Ta2Nb5N7 (P-6m2)

The starting structure is that of NbN (P-6m2), with 2/7 of the Nb replaced by Ta in one ordered arrangement.

r2SCAN: meta-GGA DFT (our DFT code), gave the structure
PBEsol: plane-wave DFT (our DFT code), relaxed for itself
MACE-MPA-0: machine-learned potential, relaxed for itself

Computing times, on virtual CPUs of a shared Intel Xeon server
Method | k-points | One run
r2SCAN (our DFT code) | 10×10×1 | 63 s on 1 CPU
r2SCAN (VASP) | 10×10×1 | not given
PBEsol (our DFT code) | 10×10×1 | 43 s on 1 CPU
MS2 (GPAW) | 10×10×1 | not given
HSE06 (our DFT code) | 4×4×1 | 57 s on 1 CPU
r2SCANh+SOC (our DFT code) | 4×4×1 | 89 s on 4 CPUs
HSE06 (VASP) | 4×4×1 | not given
MACE-MPA-0 | n/a | under 1 s on 1 CPU
One run is the wall time to compute the 14-atom cell from scratch, at fixed geometry with those k-points, plus any analysis of its bands, orbitals and charges, which differs between methods. Semilocal runs correct the energies, forces and stresses of HSE06 (our DFT code), r2SCANh+SOC (our DFT code) and HSE06 (VASP) for a coarse k-mesh, and a single run's time leaves them out.

The crystal is hexagonal (P-6m2). Its primitive cell in fractional coordinates:
a, b, c = 2.948, 2.948, 20.155 Å; α, β, γ = 90°, 90°, 120°
N 0.3333 0.6667 0.8565
N 0.3333 0.6667 0
N 0.3333 0.6667 0.1435
N 0.3333 0.6667 0.2851
N 0.3333 0.6667 0.4286
N 0.3333 0.6667 0.5714
N 0.3333 0.6667 0.7149
Nb 0.6667 0.3333 0.9286
Nb 0.6667 0.3333 0.0714
Nb 0.6667 0.3333 0.3572
Nb 0.6667 0.3333 0.5
Nb 0.6667 0.3333 0.6428
Ta 0.6667 0.3333 0.2143
Ta 0.6667 0.3333 0.7857

Ta has 6 N at 2.22 Å; Nb has 6 N at 2.23 to 2.24 Å.

At 0 K, PBEsol finds no imaginary vibration at the zone centre.

Method | Formation energy (eV/atom) | Bulk modulus (GPa) | Shear modulus (GPa)
r2SCAN | −1.335 | n/a | n/a
PBEsol | −1.332 | 344 | 235
MACE-MPA-0 | −1.090 | 405 | 174

All-electron PBEsol in the program Elk has no result, as it failed a test of convergence.